Trigonal Mg2CdZn3O6 from first principles

This crystal was derived from CdZnO2 (P3m1; itself made from ZnO by substitution) by replacing 66.7% of the Cd by Mg in an ordered pattern.

Structure relaxed by PBEsol in a DFT program. Relaxed separately: the machine-learned potential SevenNet-0.

Computing times, on virtual CPUs of a shared Intel Xeon (Granite Rapids) server
Method | k-points | One run
PBEsol | 4×5×5 | 73 s on 1 CPU
SevenNet-0 | n/a | under 1 s on 1 CPU
One run is the wall time to compute the 12-atom cell from scratch, at fixed geometry with those k-points, plus any analysis of its bands, orbitals and charges, which differs between methods.

data_Mg2CdZn3O6
_symmetry_space_group_name_H-M 'P31m'
_symmetry_Int_Tables_number 157
_cell_length_a 5.732
_cell_length_b 5.732
_cell_length_c 5.242
_cell_angle_alpha 90
_cell_angle_beta 90
_cell_angle_gamma 120
loop_
_atom_site_label
_atom_site_fract_x
_atom_site_fract_y
_atom_site_fract_z
O1 0 0.6379 0.8749
O2 0.3333 0.6667 0.3765
O3 0 0 0.4178
Zn1 0 0.6588 0.5001
Mg1 0.3333 0.6667 0.9974
Cd1 0 0 0.9916

Mg has 4 O at 1.94 to 1.99 Å; Zn has 4 O at 1.97 to 2.00 Å; Cd has 4 O at 2.16 to 2.23 Å.

At 0 K, PBEsol finds no imaginary vibration at the zone centre. Its PBEsol energy of mixing from CdZnO2 and MgZnO2 in the P3m1 structure is −10 meV/atom.

Property | Method and value
Band gap (eV) | PBEsol gives 1.20
Formation energy (eV/atom) | PBEsol gives −1.785, SevenNet-0 gives −1.793
Volume per atom (Å³) | PBEsol gives 12.43, SevenNet-0 gives 13.02
Bulk modulus (GPa) | PBEsol gives 128, SevenNet-0 gives 119
Harmonic-mean electron mass (m_e) | PBEsol gives 0.208
Harmonic-mean hole mass (m_e) | PBEsol gives 0.63
Shear modulus (GPa) | PBEsol gives 37, SevenNet-0 gives 38
Debye temperature from elasticity (K) | PBEsol gives 394, SevenNet-0 gives 400

In PBEsol the gap is direct in this ordered cell; the valence edge is mainly O p and Zn d; the conduction edge is mainly Zn s and O s.